Relaxed structures: Co2ZrSi2

The amount of Cd in Co2ZrSi2 was varied, by putting it in place of one Co atom in cells of 25 and 10 atoms. In each cell the atoms and the lattice relaxed.

Co2ZrSi2 (I4/mmm), relaxed in r2SCAN+rVV10+SOC:
{"group": "I4/mmm", "cell": {"a": 3.71, "c": 9.588}, "sites": [["Co", "4d", 0, 0.5, 0.25], ["Si", "4e", 0, 0, 0.3774], ["Zr", "2a", 0, 0, 0]]}

Cd substituting for Co in Co2ZrSi2 (I4/mmm), 10% Cd, relaxed in r2SCAN:
{"group": "I-4", "cell": {"a": 8.393, "c": 9.754}, "sites": [["Cd", "2d", 0, 0.5, 0.75], ["Co", "2c", 0, 0.5, 0.25], ["Co", "8g", 0.0995, 0.1989, 0.753], ["Co", "8g", 0.0996, 0.2009, 0.2465], ["Si", "4e", 0, 0, 0.1223], ["Si", "8g", 0.0998, 0.7022, 0.3736], ["Si", "8g", 0.1078, 0.718, 0.6125], ["Zr", "2b", 0, 0, 0.5], ["Zr", "8g", 0.0981, 0.7007, 0.006]]}

Cd substituting for Co in Co2ZrSi2 (I4/mmm), 10% Cd, relaxed in PBEsol:
{"group": "I-4", "cell": {"a": 8.357, "c": 9.724}, "sites": [["Cd", "2d", 0, 0.5, 0.75], ["Co", "2c", 0, 0.5, 0.25], ["Co", "8g", 0.0993, 0.1994, 0.753], ["Co", "8g", 0.0994, 0.2009, 0.2461], ["Si", "4e", 0, 0, 0.1218], ["Si", "8g", 0.0995, 0.7022, 0.3739], ["Si", "8g", 0.1079, 0.7181, 0.6124], ["Zr", "2b", 0, 0, 0.5], ["Zr", "8g", 0.0982, 0.7007, 0.0057]]}

Cd substituting for Co in Co2ZrSi2 (I4/mmm), 10% Cd, relaxed in r2SCAN+rVV10+SOC:
{"group": "I-4", "cell": {"a": 8.372, "c": 9.736}, "sites": [["Cd", "2d", 0, 0.5, 0.75], ["Co", "2c", 0, 0.5, 0.25], ["Co", "8g", 0.0995, 0.199, 0.753], ["Co", "8g", 0.0995, 0.2009, 0.2464], ["Si", "4e", 0, 0, 0.1222], ["Si", "8g", 0.0997, 0.7021, 0.3738], ["Si", "8g", 0.1077, 0.7179, 0.6125], ["Zr", "2b", 0, 0, 0.5], ["Zr", "8g", 0.098, 0.7006, 0.0058]]}

Cd substituting for Co in Co2ZrSi2 (I4/mmm), 10% Cd, relaxed in HSE06:
{"group": "I-4", "cell": {"a": 8.363, "c": 9.704}, "sites": [["Cd", "2d", 0, 0.5, 0.75], ["Co", "2c", 0, 0.5, 0.25], ["Co", "8g", 0.0999, 0.201, 0.2463], ["Co", "8g", 0.1003, 0.1983, 0.7529], ["Si", "4e", 0, 0, 0.1235], ["Si", "8g", 0.0994, 0.7022, 0.3727], ["Si", "8g", 0.1076, 0.7186, 0.6131], ["Zr", "2b", 0, 0, 0.5], ["Zr", "8g", 0.0981, 0.701, 0.0064]]}

Cd substituting for Co in Co2ZrSi2 (I4/mmm), 25% Cd, relaxed in r2SCAN:
10
Lattice="-3.7786 3.7786 0 3.7745 3.7745 0 1.8893 -1.8893 -5.0446" pbc="T T T"
Si 0.158 3.781 -3.887
Si 3.615 3.77 -3.887
Cd 1.888 -0.001 -2.522
Co -0.001 1.888 -2.522
Co 3.776 1.886 -2.522
Co 1.886 3.776 -2.522
Si 1.892 2.047 -1.157
Si 1.881 5.504 -1.157
Zr 0.015 0.015 0
Zr -0.017 3.761 0

Cd substituting for Co in Co2ZrSi2 (I4/mmm), 25% Cd, relaxed in PBEsol:
10
Lattice="-3.7597 3.7597 0 3.754 3.754 0 1.8799 -1.8799 -5.0303" pbc="T T T"
Si 0.157 3.76 -3.878
Si 3.594 3.751 -3.878
Cd 1.878 -0.001 -2.515
Co -0.001 1.878 -2.515
Co 3.755 1.876 -2.515
Co 1.876 3.755 -2.515
Si 1.88 2.036 -1.152
Si 1.871 5.474 -1.152
Zr 0.015 0.015 0
Zr -0.018 3.742 0

Cd substituting for Co in Co2ZrSi2 (I4/mmm), 25% Cd, relaxed in r2SCAN+rVV10+SOC:
10
Lattice="-3.769 3.769 0 3.7641 3.7641 0 1.8845 -1.8845 -5.0341" pbc="T T T"
Si 0.156 3.771 -3.88
Si 3.606 3.76 -3.88
Cd 1.883 -0.001 -2.517
Co -0.001 1.883 -2.517
Co 3.765 1.881 -2.517
Co 1.881 3.765 -2.517
Si 1.886 2.04 -1.154
Si 1.875 5.491 -1.154
Zr 0.016 0.016 0
Zr -0.019 3.75 0

Cd substituting for Co in Co2ZrSi2 (I4/mmm), 25% Cd, relaxed in HSE06:
10
Lattice="-3.7663 3.7663 0 3.763 3.763 0 1.8831 -1.8831 -5.0227" pbc="T T T"
Si 0.161 3.769 -3.865
Si 3.6 3.759 -3.865
Cd 1.882 -0.001 -2.511
Co -0.001 1.882 -2.511
Co 3.764 1.881 -2.511
Co 1.881 3.764 -2.511
Si 1.885 2.044 -1.157
Si 1.876 5.484 -1.157
Zr 0.018 0.018 0
Zr -0.02 3.747 0
